Relaxed structures: Cd6SSe5

In Cd6SSe5, one Cd atom in 12 (site 3 of 4) was replaced by Mg, Sb or Au. All runs used one cell of 24 atoms, in which the atoms and the lattice relaxed.

Cd6SSe5 (R3), relaxed in r2SCAN:
{"group": "R3", "cell": {"a": 7.466, "c": 21.07}, "sites": [["Cd", "3a", 0, 0, 0.3354], ["Cd", "3a", 0, 0, 0.6645], ["Cd", "3a", 0, 0, 0.9967], ["Cd", "9b", 0.0029, 0.6783, 0.8346], ["S", "3a", 0, 0, 0.8749], ["Se", "3a", 0, 0, 0.2092], ["Se", "3a", 0, 0, 0.539], ["Se", "9b", 0.0032, 0.6696, 0.7083]]}

Cd6SSe5 (R3), relaxed in PBEsol:
{"group": "R3", "cell": {"a": 7.4, "c": 20.895}, "sites": [["Cd", "3a", 0, 0, 0.3355], ["Cd", "3a", 0, 0, 0.6643], ["Cd", "3a", 0, 0, 0.9966], ["Cd", "9b", 0.003, 0.6786, 0.8346], ["S", "3a", 0, 0, 0.875], ["Se", "3a", 0, 0, 0.2092], ["Se", "3a", 0, 0, 0.5389], ["Se", "9b", 0.0032, 0.6697, 0.7083]]}

Mg substituting for Cd (site 3 of 4) in Cd6SSe5 (R3), 1 in 12, relaxed in r2SCAN:
24
Lattice="-3.7234 -6.4491 0 -3.7234 6.4491 0 0 -4.2994 -14.0102" pbc="T T T"
Cd -3.723 -6.449 -13.982
Cd -3.723 2.15 -13.954
Se -3.723 -2.15 -11.471
S -3.723 2.15 -11.387
Se -3.723 -6.449 -11.336
Cd -2.415 -4.27 -10.548
Cd -6.214 -2.223 -10.548
Cd -2.542 0.044 -10.548
Se -2.48 -4.274 -7.889
Se -6.185 -2.164 -7.889
Se -2.505 -0.011 -7.889
Cd -3.723 -6.449 -7.045
Cd -3.723 2.15 -6.982
Cd -3.723 -2.15 -6.912
Se -3.723 -6.449 -4.382
S -3.723 -2.15 -4.35
Se -3.723 2.15 -4.339
Cd -2.527 -4.246 -3.506
Cd -6.137 -2.138 -3.506
Cd -2.506 -0.065 -3.506
Se -2.443 -4.302 -0.847
Se -6.227 -2.182 -0.847
Se -2.5 0.035 -0.847
Mg -3.723 2.15 -0.039

Mg substituting for Cd (site 3 of 4) in Cd6SSe5 (R3), 1 in 12, relaxed in PBEsol:
24
Lattice="-3.6929 -6.3963 0 -3.6929 6.3963 0 0 -4.2642 -13.8981" pbc="T T T"
Cd -3.693 -6.396 -13.862
Cd -3.693 2.132 -13.837
Se -3.693 -2.132 -11.368
S -3.693 2.132 -11.296
Se -3.693 -6.396 -11.239
Cd -2.391 -4.235 -10.461
Cd -6.165 -2.208 -10.461
Cd -2.523 0.047 -10.461
Se -2.457 -4.24 -7.825
Se -6.136 -2.149 -7.825
Se -2.486 -0.008 -7.825
Cd -3.693 -6.396 -6.992
Cd -3.693 -2.132 -6.86
Cd -3.693 2.132 -6.915
Se -3.693 -6.396 -4.353
S -3.693 -2.132 -4.323
Se -3.693 2.132 -4.294
Cd -2.512 -4.209 -3.482
Cd -6.082 -2.116 -3.482
Cd -2.484 -0.071 -3.482
Se -2.44 -4.266 -0.847
Se -6.167 -2.15 -0.847
Se -2.471 0.02 -0.847
Mg -3.693 2.132 -0.046

Sb substituting for Cd (site 3 of 4) in Cd6SSe5 (R3), 1 in 12, spin-polarized, relaxed in r2SCAN:
24
Lattice="-3.7509 -6.4968 0 -3.7509 6.4968 0 0 -4.3312 -14.2501" pbc="T T T"
Cd -3.751 -6.497 -14.239
Cd -3.751 2.166 -14.212
Sb -3.751 -2.166 -14.018
Se -3.751 -6.497 -11.575
S -3.751 2.166 -11.625
Se -3.751 -2.166 -11.264
Cd -2.373 -4.403 -10.655
Cd -6.378 -2.241 -10.655
Cd -2.503 0.147 -10.655
Se -2.469 -4.335 -8.002
Se -6.271 -2.191 -8.002
Se -2.513 0.029 -8.002
Cd -3.751 -6.497 -7.153
Cd -3.751 -2.166 -7.139
Cd -3.751 2.166 -7.026
S -3.751 -2.166 -4.554
Se -3.751 -6.497 -4.501
Se -3.751 2.166 -4.385
Cd -2.577 -4.259 -3.668
Cd -6.151 -2.135 -3.668
Cd -2.524 -0.102 -3.668
Se -2.608 -4.332 -0.983
Se -6.199 -2.072 -0.983
Se -2.446 -0.093 -0.983

Sb substituting for Cd (site 3 of 4) in Cd6SSe5 (R3), 1 in 12, spin-polarized, relaxed in PBEsol:
24
Lattice="-3.717 -6.438 0 -3.717 6.438 0 0 -4.292 -14.1315" pbc="T T T"
Cd -3.717 -6.438 -14.106
Cd -3.717 2.146 -14.078
Sb -3.717 -2.146 -13.933
Se -3.717 -6.438 -11.47
S -3.717 2.146 -11.523
Se -3.717 -2.146 -11.177
Cd -2.352 -4.357 -10.568
Cd -6.314 -2.223 -10.568
Cd -2.485 0.141 -10.568
Se -2.447 -4.295 -7.937
Se -6.213 -2.172 -7.937
Se -2.491 0.029 -7.937
Cd -3.717 -6.438 -7.095
Cd -3.717 -2.146 -7.08
Cd -3.717 2.146 -6.967
Se -3.717 -6.438 -4.463
S -3.717 -2.146 -4.519
Se -3.717 2.146 -4.347
Cd -2.556 -4.219 -3.638
Cd -6.092 -2.115 -3.638
Cd -2.503 -0.104 -3.638
Se -2.582 -4.293 -0.972
Se -6.144 -2.055 -0.972
Se -2.425 -0.089 -0.972

Au substituting for Cd (site 3 of 4) in Cd6SSe5 (R3), 1 in 12, spin-polarized, relaxed in r2SCAN:
24
Lattice="-3.7104 -6.4266 0 -3.7104 6.4266 0 0 -4.2844 -14.0895" pbc="T T T"
Cd -3.71 -6.427 -14.039
Cd -3.71 2.142 -14.007
Se -3.71 -2.142 -11.523
Se -3.71 -6.427 -11.403
S -3.71 2.142 -11.45
Cd -2.412 -4.243 -10.597
Cd -6.178 -2.216 -10.597
Cd -2.54 0.032 -10.597
Se -2.467 -4.263 -7.933
Se -6.169 -2.158 -7.933
Se -2.495 -0.005 -7.933
Cd -3.71 -6.427 -7.079
Cd -3.71 -2.142 -6.961
Cd -3.71 2.142 -7.002
Se -3.71 -6.427 -4.416
S -3.71 -2.142 -4.396
Se -3.71 2.142 -4.361
Cd -2.521 -4.228 -3.528
Cd -6.112 -2.13 -3.528
Cd -2.499 -0.069 -3.528
Se -2.441 -4.287 -0.867
Se -6.203 -2.17 -0.867
Se -2.488 0.03 -0.867
Au -3.71 2.142 -0.066

Au substituting for Cd (site 3 of 4) in Cd6SSe5 (R3), 1 in 12, spin-polarized, relaxed in PBEsol:
24
Lattice="-3.6778 -6.3702 0 -3.6778 6.3702 0 0 -4.2468 -13.9634" pbc="T T T"
Cd -3.678 -6.37 -13.921
Cd -3.678 2.123 -13.888
Se -3.678 -2.123 -11.43
S -3.678 2.123 -11.354
Se -3.678 -6.37 -11.303
Cd -2.388 -4.206 -10.505
Cd -6.127 -2.199 -10.505
Cd -2.519 0.035 -10.505
Se -2.444 -4.225 -7.865
Se -6.114 -2.141 -7.865
Se -2.475 -0.004 -7.865
Cd -3.678 -6.37 -7.017
Cd -3.678 -2.123 -6.894
Cd -3.678 2.123 -6.932
Se -3.678 -6.37 -4.378
S -3.678 -2.123 -4.357
Se -3.678 2.123 -4.315
Cd -2.503 -4.19 -3.493
Cd -6.055 -2.108 -3.493
Cd -2.476 -0.072 -3.493
Se -2.412 -4.249 -0.857
Se -6.152 -2.156 -0.857
Se -2.469 0.036 -0.857
Au -3.678 2.123 -0.053
